Crystal record: BaInBi (I41md)

BaInBi was modelled from BaInAs (I41md; itself made from BaGe2 by substitution) by replacing As by Bi.

Method
The geometry is from PBEsol (VASP, 450 eV cutoff) under symmetry constraints. Single-point runs followed with LAK (VASP).

Computing times, on virtual CPUs of a shared server
Method | k-points | One run
PBEsol (VASP) | 8×8×8 | 2.8 min on 2 CPUs
LAK (VASP) | 8×8×8 | 4.3 min on 6 CPUs
One run is the wall time to compute the 6-atom cell from scratch, at fixed geometry with those k-points, plus any analysis of its bands, orbitals and charges, which differs between methods.

A machine-learned potential finds that this structure, once disturbed, distorts and gains at least 22 meV per atom. The density of states is a broadened average over interpolated bands, and can be 20% or more from the value at the Fermi level itself.

Structure
data_BaInBi
_symmetry_space_group_name_H-M 'I41md'
_symmetry_Int_Tables_number 109
_cell_length_a 4.837
_cell_length_b 4.837
_cell_length_c 18.96
_cell_angle_alpha 90
_cell_angle_beta 90
_cell_angle_gamma 90
loop_
_atom_site_label
_atom_site_fract_x
_atom_site_fract_y
_atom_site_fract_z
Bi1 0 0 0.829
In1 0 0 0.6699
Ba1 0 0 0.2511

Properties
Method | Formation energy (eV/atom) | Volume per atom (Å³) | Density of states at E_F (states/eV per atom)
PBEsol | −0.556 | 36.96 | 0.52
LAK | n/a | n/a | 0.45

It has no band gap in PBEsol. The machine-learned potential PET-MAD-S 1.6 has no result, as it relaxes the parent to another structure.